Relaxed structures: Ta3RhPt2

In Ta3RhPt2, a fraction x of the Rh atoms was replaced by Pd. Every composition used one cell of 12 atoms with 2 of these sites, and the atoms and the lattice relaxed.

Ta3RhPt2 (P4/mmm), relaxed in r2SCAN (our DFT code):
{"group": "P4/mmm", "cell": {"a": 2.815, "c": 12.081}, "sites": [["Pt", "2h", 0.5, 0.5, 0.1681], ["Rh", "1d", 0.5, 0.5, 0.5], ["Ta", "1a", 0, 0, 0], ["Ta", "2g", 0, 0, 0.3402]]}

Ta3RhPt2 (P4/mmm), relaxed in MS0 (VASP):
{"group": "P4/mmm", "cell": {"a": 2.79, "c": 12.018}, "sites": [["Pt", "2h", 0.5, 0.5, 0.1677], ["Rh", "1d", 0.5, 0.5, 0.5], ["Ta", "1a", 0, 0, 0], ["Ta", "2g", 0, 0, 0.3396]]}

Ta3RhPt2 (P4/mmm), relaxed in HSE06 (our DFT code):
{"group": "P4/mmm", "cell": {"a": 2.807, "c": 12.073}, "sites": [["Pt", "2h", 0.5, 0.5, 0.1681], ["Rh", "1d", 0.5, 0.5, 0.5], ["Ta", "1a", 0, 0, 0], ["Ta", "2g", 0, 0, 0.3408]]}

Ta3RhPt2 (P4/mmm), relaxed in HISS (our DFT code):
{"group": "P4/mmm", "cell": {"a": 2.798, "c": 12.062}, "sites": [["Pt", "2h", 0.5, 0.5, 0.1681], ["Rh", "1d", 0.5, 0.5, 0.5], ["Ta", "1a", 0, 0, 0], ["Ta", "2g", 0, 0, 0.3408]]}

Ta6PdRhPt4 (I4/mmm), relaxed in PBEsol (our DFT code):
{"group": "I4/mmm", "cell": {"a": 3.949, "c": 24.267}, "sites": [["Pd", "2b", 0, 0, 0.5], ["Pt", "4e", 0, 0, 0.1667], ["Pt", "4e", 0, 0, 0.3341], ["Rh", "2a", 0, 0, 0], ["Ta", "4d", 0, 0.5, 0.25], ["Ta", "8g", 0, 0.5, 0.0816]]}

Ta6PdRhPt4 (I4/mmm), relaxed in MS0 (VASP):
{"group": "I4/mmm", "cell": {"a": 3.927, "c": 24.317}, "sites": [["Pd", "2b", 0, 0, 0.5], ["Pt", "4e", 0, 0, 0.1669], ["Pt", "4e", 0, 0, 0.3339], ["Rh", "2a", 0, 0, 0], ["Ta", "4d", 0, 0.5, 0.25], ["Ta", "8g", 0, 0.5, 0.0819]]}

Ta6PdRhPt4 (I4/mmm), relaxed in HSE06 (our DFT code):
{"group": "I4/mmm", "cell": {"a": 3.953, "c": 24.452}, "sites": [["Pd", "2b", 0, 0, 0.5], ["Pt", "4e", 0, 0, 0.1673], ["Pt", "4e", 0, 0, 0.3346], ["Rh", "2a", 0, 0, 0], ["Ta", "4d", 0, 0.5, 0.25], ["Ta", "8g", 0, 0.5, 0.0816]]}

Ta6PdRhPt4 (I4/mmm), relaxed in HISS (our DFT code):
{"group": "I4/mmm", "cell": {"a": 3.94, "c": 24.43}, "sites": [["Pd", "2b", 0, 0, 0.5], ["Pt", "4e", 0, 0, 0.1673], ["Pt", "4e", 0, 0, 0.3346], ["Rh", "2a", 0, 0, 0], ["Ta", "4d", 0, 0.5, 0.25], ["Ta", "8g", 0, 0.5, 0.0816]]}

Ta3PdPt2 (P4/mmm), relaxed in PBEsol (our DFT code):
{"group": "P4/mmm", "cell": {"a": 2.788, "c": 12.24}, "sites": [["Pd", "1d", 0.5, 0.5, 0.5], ["Pt", "2h", 0.5, 0.5, 0.1665], ["Ta", "1a", 0, 0, 0], ["Ta", "2g", 0, 0, 0.3335]]}
